Relaxed structures: RuRh3

The outermost plane of Ru on both faces of a (100) film of RuRh3 was replaced by Fe, Co or Os. The film has 32 atoms in its cell. They relaxed, at the in-plane lattice that an earlier step gave it.

A (100) film of RuRh3, about 8 Å thick, relaxed in PBEsol:
32
Lattice="15.1318 0 0 0 3.7718 0 0 0 18.6558" pbc="T T F"
Rh 0 0 6.528
Rh 1.931 1.886 6.525
Rh 13.201 1.886 6.525
Rh 3.877 0 6.57
Rh 7.566 0 6.607
Rh 11.255 0 6.57
Ru 5.707 1.886 6.625
Ru 9.425 1.886 6.625
Ru 1.924 0 8.255
Ru 13.208 0 8.255
Rh 0 1.886 8.297
Rh 5.712 0 8.424
Rh 9.42 0 8.424
Rh 3.813 1.886 8.381
Rh 7.566 1.886 8.444
Rh 11.319 1.886 8.381
Rh 0 0 10.211
Rh 1.854 1.886 10.231
Rh 13.277 1.886 10.231
Rh 3.753 0 10.275
Rh 11.379 0 10.275
Rh 7.566 0 10.359
Ru 5.642 1.886 10.401
Ru 9.49 1.886 10.401
Ru 1.859 0 12.031
Ru 13.272 0 12.031
Rh 0 1.886 12.049
Rh 5.635 0 12.131
Rh 9.497 0 12.131
Rh 3.689 1.886 12.085
Rh 7.566 1.886 12.127
Rh 11.443 1.886 12.085

A (100) film of RuRh3, about 8 Å thick, relaxed in r2SCAN:
32
Lattice="15.1318 0 0 0 3.7718 0 0 0 18.6558" pbc="T T F"
Rh 0 0 6.492
Rh 3.89 0 6.543
Rh 11.242 0 6.543
Rh 1.939 1.886 6.489
Rh 13.193 1.886 6.489
Rh 7.566 0 6.591
Ru 5.711 1.886 6.608
Ru 9.421 1.886 6.608
Ru 1.927 0 8.227
Ru 13.205 0 8.227
Rh 0 1.886 8.277
Rh 5.714 0 8.428
Rh 9.417 0 8.428
Rh 3.818 1.886 8.377
Rh 11.314 1.886 8.377
Rh 7.566 1.886 8.451
Rh 0 0 10.205
Rh 1.851 1.886 10.228
Rh 13.28 1.886 10.228
Rh 3.748 0 10.278
Rh 11.383 0 10.278
Rh 7.566 0 10.379
Ru 5.639 1.886 10.429
Ru 9.493 1.886 10.429
Ru 1.855 0 12.048
Ru 13.277 0 12.048
Rh 0 1.886 12.065
Rh 3.676 1.886 12.113
Rh 11.456 1.886 12.113
Rh 5.627 0 12.167
Rh 9.504 0 12.167
Rh 7.566 1.886 12.164

A (100) film of RuRh3, about 8 Å thick, with Fe for the outermost Ru, spin-polarized, relaxed in PBEsol:
32
Lattice="15.1318 0 0 0 3.7718 0 0 0 18.6065" pbc="T T F"
Rh 0 0 6.524
Rh 3.892 0 6.545
Rh 11.239 0 6.545
Rh 1.924 1.886 6.531
Rh 13.208 1.886 6.531
Rh 7.566 0 6.572
Fe 5.708 1.886 6.632
Fe 9.424 1.886 6.632
Ru 1.932 0 8.257
Ru 13.2 0 8.257
Rh 0 1.886 8.297
Rh 5.704 0 8.41
Rh 9.428 0 8.41
Rh 3.805 1.886 8.354
Rh 7.566 1.886 8.427
Rh 11.327 1.886 8.354
Rh 0 0 10.179
Rh 1.862 1.886 10.196
Rh 13.27 1.886 10.196
Rh 3.761 0 10.252
Rh 7.566 0 10.31
Rh 11.371 0 10.252
Ru 5.634 1.886 10.349
Ru 9.498 1.886 10.349
Fe 1.858 0 11.974
Fe 13.274 0 11.974
Rh 0 1.886 12.034
Rh 5.642 0 12.075
Rh 9.49 0 12.075
Rh 3.674 1.886 12.061
Rh 7.566 1.886 12.083
Rh 11.458 1.886 12.061

A (100) film of RuRh3, about 8 Å thick, with Fe for the outermost Ru, spin-polarized, relaxed in r2SCAN:
32
Lattice="15.1318 0 0 0 3.7718 0 0 0 18.6065" pbc="T T F"
Rh 0 0 6.495
Rh 3.908 0 6.506
Rh 7.566 0 6.52
Rh 11.224 0 6.506
Rh 1.929 1.886 6.502
Rh 13.203 1.886 6.502
Fe 5.722 1.886 6.58
Fe 9.41 1.886 6.58
Ru 1.937 0 8.236
Ru 13.194 0 8.236
Rh 0 1.886 8.291
Rh 3.802 1.886 8.349
Rh 11.33 1.886 8.349
Rh 5.706 0 8.414
Rh 9.426 0 8.414
Rh 7.566 1.886 8.432
Rh 0 0 10.174
Rh 1.86 1.886 10.193
Rh 13.272 1.886 10.193
Rh 3.764 0 10.258
Rh 7.566 0 10.315
Rh 11.368 0 10.258
Ru 5.628 1.886 10.371
Ru 9.503 1.886 10.371
Fe 1.844 0 12.027
Fe 13.288 0 12.027
Rh 5.637 0 12.104
Rh 9.495 0 12.104
Rh 0 1.886 12.086
Rh 3.658 1.886 12.101
Rh 7.566 1.886 12.112
Rh 11.474 1.886 12.101

A (100) film of RuRh3, about 8 Å thick, with Co for the outermost Ru, spin-polarized, relaxed in PBEsol:
32
Lattice="15.1318 0 0 0 3.7718 0 0 0 18.6065" pbc="T T F"
Rh 0 0 6.499
Rh 1.944 1.886 6.515
Rh 13.187 1.886 6.515
Rh 3.919 0 6.555
Rh 7.566 0 6.619
Rh 11.213 0 6.555
Co 5.727 1.886 6.693
Co 9.405 1.886 6.693
Ru 1.933 0 8.239
Ru 13.198 0 8.239
Rh 0 1.886 8.265
Rh 5.708 0 8.425
Rh 9.424 0 8.425
Rh 3.809 1.886 8.36
Rh 11.323 1.886 8.36
Rh 7.566 1.886 8.45
Rh 0 0 10.156
Rh 3.757 0 10.247
Rh 11.375 0 10.247
Rh 1.858 1.886 10.181
Rh 13.274 1.886 10.181
Rh 7.566 0 10.341
Ru 5.632 1.886 10.367
Ru 9.499 1.886 10.367
Co 1.839 0 11.913
Co 13.293 0 11.913
Rh 0 1.886 11.987
Rh 5.622 0 12.091
Rh 9.51 0 12.091
Rh 3.647 1.886 12.052
Rh 7.566 1.886 12.107
Rh 11.485 1.886 12.052

A (100) film of RuRh3, about 8 Å thick, with Co for the outermost Ru, spin-polarized, relaxed in r2SCAN (doubtful):
32
Lattice="15.1318 0 0 0 3.7718 0 0 0 18.6065" pbc="T T F"
Rh 0 0 6.484
Rh 3.894 0 6.514
Rh 11.238 0 6.514
Rh 1.937 1.886 6.5
Rh 13.195 1.886 6.5
Rh 7.566 0 6.561
Co 5.738 1.886 6.596
Co 9.394 1.886 6.596
Ru 1.93 0 8.248
Ru 13.202 0 8.248
Rh 0 1.886 8.27
Rh 3.801 1.886 8.348
Rh 11.33 1.886 8.348
Rh 5.703 0 8.421
Rh 9.429 0 8.421
Rh 7.566 1.886 8.446
Rh 0 0 10.16
Rh 1.863 1.886 10.186
Rh 13.269 1.886 10.186
Rh 3.765 0 10.258
Rh 7.566 0 10.337
Rh 11.367 0 10.258
Ru 5.636 1.886 10.358
Ru 9.496 1.886 10.358
Co 1.828 0 12.01
Co 13.304 0 12.01
Rh 0 1.886 12.046
Rh 5.629 0 12.107
Rh 9.503 0 12.107
Rh 3.672 1.886 12.093
Rh 7.566 1.886 12.123
Rh 11.46 1.886 12.093

A (100) film of RuRh3, about 8 Å thick, with Os for the outermost Ru, relaxed in PBEsol:
32
Lattice="15.1318 0 0 0 3.7718 0 0 0 18.6065" pbc="T T F"
Rh 0 0 6.477
Rh 3.924 0 6.521
Rh 11.207 0 6.521
Rh 1.937 1.886 6.474
Rh 13.195 1.886 6.474
Rh 7.566 0 6.578
Os 5.702 1.886 6.626
Os 9.43 1.886 6.626
Ru 1.926 0 8.192
Ru 13.206 0 8.192
Rh 0 1.886 8.24
Rh 5.718 0 8.412
Rh 9.414 0 8.412
Rh 3.818 1.886 8.358
Rh 7.566 1.886 8.426
Rh 11.313 1.886 8.358
Rh 0 0 10.18
Rh 3.748 0 10.249
Rh 11.384 0 10.249
Rh 1.848 1.886 10.194
Rh 13.284 1.886 10.194
Rh 7.566 0 10.366
Ru 5.64 1.886 10.414
Ru 9.492 1.886 10.414
Os 1.864 0 11.98
Os 13.267 0 11.98
Rh 0 1.886 12.028
Rh 5.629 0 12.133
Rh 9.503 0 12.133
Rh 3.641 1.886 12.085
Rh 7.566 1.886 12.129
Rh 11.49 1.886 12.085

A (100) film of RuRh3, about 8 Å thick, with Os for the outermost Ru, relaxed in r2SCAN:
32
Lattice="15.1318 0 0 0 3.7718 0 0 0 18.6065" pbc="T T F"
Rh 0 0 6.439
Rh 1.946 1.886 6.434
Rh 13.186 1.886 6.434
Rh 3.944 0 6.489
Rh 11.187 0 6.489
Rh 7.566 0 6.565
Os 5.703 1.886 6.617
Os 9.429 1.886 6.617
Ru 1.929 0 8.159
Ru 13.203 0 8.159
Rh 0 1.886 8.215
Rh 5.721 0 8.417
Rh 9.411 0 8.417
Rh 3.822 1.886 8.356
Rh 7.566 1.886 8.431
Rh 11.31 1.886 8.356
Rh 0 0 10.175
Rh 1.845 1.886 10.189
Rh 13.287 1.886 10.189
Rh 3.744 0 10.251
Rh 11.388 0 10.251
Rh 7.566 0 10.391
Ru 5.637 1.886 10.447
Ru 9.495 1.886 10.447
Os 1.863 0 11.99
Os 13.269 0 11.99
Rh 0 1.886 12.042
Rh 3.621 1.886 12.117
Rh 11.51 1.886 12.117
Rh 5.62 0 12.173
Rh 9.512 0 12.173
Rh 7.566 1.886 12.167
